Relaxed structures: CsSnSb

One point defect at a time was put into CsSnSb: Sn vacancy; Sb vacancy; Cs vacancy. The perfect cell has 36 atoms. Its lattice was held, and the atoms relaxed.

CsSnSb (C2/m), relaxed in PBEsol:
{"group": "C2/m", "cell": {"a": 14.488, "b": 4.434, "c": 8.582, "beta": 120.72}, "sites": [["Cs", "4i", 0.0514, 0, 0.3027], ["Sb", "4i", 0.1818, 0.5, 0.7303], ["Sn", "4i", 0.1741, 0.5, 0.0715]]}

A neutral Sn vacancy in CsSnSb (C2/m), 36-atom cell, relaxed in r2SCAN:
35
Lattice="3.0548 6.6647 7.5652 -3.0548 6.6647 -7.5652 -15.0577 0 -0.1908" pbc="T T T"
Sn -8.051 6.511 -7.063
Sb -14.589 6.644 -5.748
Cs -3.777 6.66 -5.346
Cs -14.516 4.443 -2.452
Cs -14.517 8.912 -2.513
Cs -6.928 11.108 -2.364
Cs -6.908 2.121 -2.298
Cs -6.908 6.765 -2.298
Sb -11.13 2.194 -2.101
Sb -3.588 4.443 -2.069
Sb -11.13 6.692 -2.101
Sb -11.13 11.108 -2.124
Sb -3.427 8.988 -1.933
Sn -2.394 2.2 -0.661
Sn -9.829 4.443 -0.738
Sn -2.394 6.686 -0.661
Sn -9.864 8.906 -0.665
Sn -12.783 2.215 0.388
Sn -5.188 4.443 0.411
Sn -12.783 6.671 0.388
Sn -12.807 11.108 0.374
Sn -4.996 9.04 0.502
Sb -11.468 4.443 1.771
Sb -11.534 8.907 1.817
Sb -3.962 2.234 1.877
Sb -3.962 6.652 1.877
Cs -8.052 2.17 2.135
Cs -8.052 6.716 2.135
Cs -0.722 8.891 2.22
Cs -8.064 11.108 2.22
Cs -0.567 4.443 2.316
Sb -4.072 11.108 2.255
Cs -11.462 6.639 5.052
Sb -0.373 6.562 5.632
Sn -6.809 6.645 6.9

A neutral Sn vacancy in CsSnSb (C2/m), 36-atom cell, relaxed in PBEsol:
35
Lattice="2.8527 6.6504 7.3802 -2.8527 6.6504 -7.3802 -14.4881 0 -0.014" pbc="T T T"
Sn -7.697 6.471 -6.815
Sb -13.97 6.637 -5.408
Cs -3.568 6.654 -5.201
Cs -13.919 8.899 -2.294
Cs -6.661 11.084 -2.259
Cs -6.596 2.071 -2.157
Cs -13.934 4.434 -2.231
Cs -6.596 6.796 -2.157
Sb -3.444 4.434 -2.056
Sb -10.672 2.184 -1.988
Sb -10.672 6.683 -1.988
Sb -10.683 11.084 -2.007
Sb -3.259 9.046 -1.849
Sn -2.289 2.183 -0.623
Sn -9.41 4.434 -0.602
Sn -2.289 6.685 -0.623
Sn -9.468 8.891 -0.512
Sn -5.042 4.434 0.416
Sn -12.322 2.204 0.492
Sn -12.322 6.664 0.492
Sn -12.327 11.084 0.501
Sn -4.844 9.047 0.566
Sb -3.844 2.233 1.91
Sb -11.056 4.434 1.896
Sb -3.844 6.634 1.91
Sb -11.117 8.881 1.972
Cs -7.793 2.167 2.179
Cs -0.594 4.434 2.24
Cs -7.793 6.7 2.179
Cs -0.715 8.864 2.179
Cs -7.819 11.084 2.274
Sb -3.93 11.084 2.354
Cs -11.066 6.619 5.086
Sb -0.406 6.471 5.531
Sn -6.615 6.627 6.868

A neutral Sb vacancy in CsSnSb (C2/m), 36-atom cell, relaxed in r2SCAN:
35
Lattice="3.0548 6.6647 7.5652 -3.0548 6.6647 -7.5652 -15.0577 0 -0.1908" pbc="T T T"
Sn -8.172 6.665 -7.02
Sb -14.497 6.665 -5.738
Cs -3.745 6.665 -5.409
Cs -7.083 6.665 -2.623
Cs -14.492 4.47 -2.451
Cs -14.492 8.86 -2.451
Cs -6.901 2.294 -2.264
Cs -6.901 11.036 -2.264
Sb -11.073 2.221 -2.112
Sb -11.107 6.665 -2.1
Sb -11.073 11.108 -2.112
Sb -3.656 4.557 -2.023
Sb -3.656 8.772 -2.023
Sn -2.418 2.274 -0.663
Sn -9.824 4.445 -0.676
Sn -9.824 8.885 -0.676
Sn -2.418 11.056 -0.663
Sn -2.479 6.665 -0.358
Sn -12.725 2.203 0.392
Sn -12.739 6.665 0.42
Sn -12.725 11.126 0.392
Sn -4.997 4.98 0.518
Sn -4.997 8.349 0.518
Sb -3.995 2.446 1.827
Sb -11.469 4.431 1.833
Sb -11.469 8.898 1.833
Sb -3.995 10.883 1.827
Cs -8.046 2.259 2.18
Cs -8.23 6.665 2.188
Cs -8.046 11.07 2.18
Cs -0.503 4.386 2.287
Cs -0.503 8.943 2.287
Cs -11.472 6.665 5.119
Sb -0.627 6.665 5.519
Sn -6.743 6.665 6.891

A neutral Sb vacancy in CsSnSb (C2/m), 36-atom cell, relaxed in PBEsol:
35
Lattice="2.8527 6.6504 7.3802 -2.8527 6.6504 -7.3802 -14.4881 0 -0.014" pbc="T T T"
Sn -7.798 6.65 -6.789
Sb -13.905 6.65 -5.398
Cs -3.566 6.65 -5.331
Cs -6.826 6.65 -2.593
Cs -13.902 4.454 -2.235
Cs -13.902 8.847 -2.235
Cs -6.585 2.312 -2.079
Cs -6.585 10.989 -2.079
Sb -10.607 2.227 -1.959
Sb -3.491 4.587 -2.031
Sb -10.675 6.65 -1.964
Sb -3.491 8.714 -2.031
Sb -10.607 11.074 -1.959
Sn -2.313 2.316 -0.607
Sn -2.313 10.985 -0.607
Sn -9.412 4.459 -0.506
Sn -9.412 8.842 -0.506
Sn -2.293 6.65 -0.356
Sn -12.261 2.218 0.523
Sn -4.852 5.03 0.49
Sn -4.852 8.27 0.49
Sn -12.261 11.083 0.523
Sn -12.28 6.65 0.552
Sb -3.934 2.507 1.83
Sb -3.934 10.794 1.83
Sb -11.043 4.434 1.997
Sb -11.043 8.866 1.997
Cs -7.819 2.245 2.258
Cs -0.513 4.397 2.267
Cs -7.903 6.65 2.281
Cs -0.513 8.904 2.267
Cs -7.819 11.055 2.258
Cs -11.07 6.65 5.175
Sb -0.648 6.65 5.408
Sn -6.54 6.65 6.885

A neutral Cs vacancy in CsSnSb (C2/m), 36-atom cell, relaxed in r2SCAN:
35
Lattice="3.0548 6.6647 7.5652 -3.0548 6.6647 -7.5652 -15.0577 0 -0.1908" pbc="T T T"
Sn -8.281 6.645 -7.064
Sb -14.538 6.66 -5.735
Cs -3.62 6.832 -5.259
Cs -14.531 8.893 -2.483
Cs -6.786 11.108 -2.476
Cs -6.94 2.2 -2.368
Cs -14.506 4.443 -2.37
Cs -6.94 6.686 -2.368
Sb -11.083 2.211 -2.158
Sb -11.083 6.675 -2.158
Sb -11.124 11.108 -2.124
Sb -3.56 4.443 -2.017
Sb -3.558 8.888 -1.964
Sn -9.82 4.443 -0.737
Sn -9.857 8.892 -0.696
Sn -2.322 2.248 -0.517
Sn -2.322 6.638 -0.517
Sn -2.315 11.108 -0.527
Sn -12.734 2.223 0.369
Sn -12.734 6.663 0.369
Sn -12.754 11.108 0.403
Sn -5.232 4.443 0.459
Sn -5.226 8.906 0.501
Sb -11.446 4.443 1.756
Sb -11.483 8.891 1.83
Sb -4.016 2.225 1.923
Sb -4.016 6.661 1.923
Sb -3.955 11.108 1.965
Cs -8.111 2.22 2.158
Cs -8.111 6.666 2.158
Cs -8.109 11.108 2.161
Cs -0.565 8.719 2.306
Cs -11.476 6.658 5.082
Sb -0.503 6.662 5.601
Sn -6.802 6.659 6.869

A neutral Cs vacancy in CsSnSb (C2/m), 36-atom cell, relaxed in PBEsol:
35
Lattice="2.8527 6.6504 7.3802 -2.8527 6.6504 -7.3802 -14.4881 0 -0.014" pbc="T T T"
Sn -7.9 6.637 -6.856
Sb -13.932 6.645 -5.404
Cs -3.445 6.786 -5.124
Cs -13.933 8.881 -2.271
Cs -6.5 11.084 -2.335
Cs -6.646 2.196 -2.239
Cs -13.907 4.434 -2.165
Cs -6.646 6.671 -2.239
Sb -10.641 2.201 -2.027
Sb -3.404 4.434 -1.994
Sb -10.641 6.666 -2.027
Sb -10.652 11.084 -1.993
Sb -3.387 8.86 -1.932
Sn -9.436 4.434 -0.572
Sn -2.198 2.258 -0.458
Sn -2.198 6.609 -0.458
Sn -9.452 8.867 -0.529
Sn -2.203 11.084 -0.47
Sn -12.296 2.205 0.48
Sn -5.063 4.434 0.477
Sn -12.296 6.662 0.48
Sn -5.047 8.881 0.524
Sn -12.294 11.084 0.51
Sb -11.08 4.434 1.894
Sb -3.884 2.228 1.972
Sb -3.884 6.639 1.972
Sb -11.08 8.873 1.976
Sb -3.83 11.084 2.017
Cs -7.846 2.222 2.212
Cs -7.846 6.646 2.212
Cs -7.829 11.084 2.216
Cs -0.592 8.732 2.256
Cs -11.08 6.637 5.109
Sb -0.534 6.658 5.448
Sn -6.599 6.651 6.851
